Relaxed structures: SnZnO2

In SnZnO2 at 4 GPa, every Zn atom was replaced by Mg or Cd. Each began in the structure of SnZnO2, and the atoms and the lattice relaxed at 4 GPa within its symmetry.

SnZnO2 (P4mm), at 4 GPa, relaxed in rev-vdW-DF2 (VASP):
{"group": "P4mm", "cell": {"a": 3.861, "c": 15.589}, "sites": [["O", "2c", 0, 0.5, 0.0164], ["O", "2c", 0, 0.5, 0.2112], ["O", "2c", 0, 0.5, 0.4987], ["O", "2c", 0, 0.5, 0.7571], ["Sn", "1a", 0, 0, 0.2825], ["Sn", "1a", 0, 0, 0.5709], ["Sn", "1a", 0, 0, 0.8289], ["Sn", "1b", 0.5, 0.5, 0.4241], ["Zn", "1a", 0, 0, 0.0473], ["Zn", "1b", 0.5, 0.5, 0.1735], ["Zn", "1b", 0.5, 0.5, 0.7222], ["Zn", "1b", 0.5, 0.5, 0.9837]]}

SnMgO2 (P4mm), at 4 GPa, relaxed in rev-vdW-DF2 (VASP):
{"group": "P4mm", "cell": {"a": 3.854, "c": 15.859}, "sites": [["Mg", "1a", 0, 0, 0.036], ["Mg", "1b", 0.5, 0.5, 0.182], ["Mg", "1b", 0.5, 0.5, 0.7248], ["Mg", "1b", 0.5, 0.5, 0.9893], ["O", "2c", 0, 0.5, 0.0183], ["O", "2c", 0, 0.5, 0.2145], ["O", "2c", 0, 0.5, 0.497], ["O", "2c", 0, 0.5, 0.7559], ["Sn", "1a", 0, 0, 0.2833], ["Sn", "1a", 0, 0, 0.5665], ["Sn", "1a", 0, 0, 0.825], ["Sn", "1b", 0.5, 0.5, 0.4217]]}

SnCdO2 (P4mm), at 4 GPa, relaxed in rev-vdW-DF2 (VASP):
{"group": "P4mm", "cell": {"a": 4.007, "c": 15.202}, "sites": [["Cd", "1a", 0, 0, 0.0721], ["Cd", "1b", 0.5, 0.5, 0.1542], ["Cd", "1b", 0.5, 0.5, 0.6995], ["Cd", "1b", 0.5, 0.5, 0.9514], ["O", "2c", 0, 0.5, 0.0156], ["O", "2c", 0, 0.5, 0.2233], ["O", "2c", 0, 0.5, 0.5033], ["O", "2c", 0, 0.5, 0.7621], ["Sn", "1a", 0, 0, 0.2897], ["Sn", "1a", 0, 0, 0.5701], ["Sn", "1a", 0, 0, 0.8283], ["Sn", "1b", 0.5, 0.5, 0.4263]]}
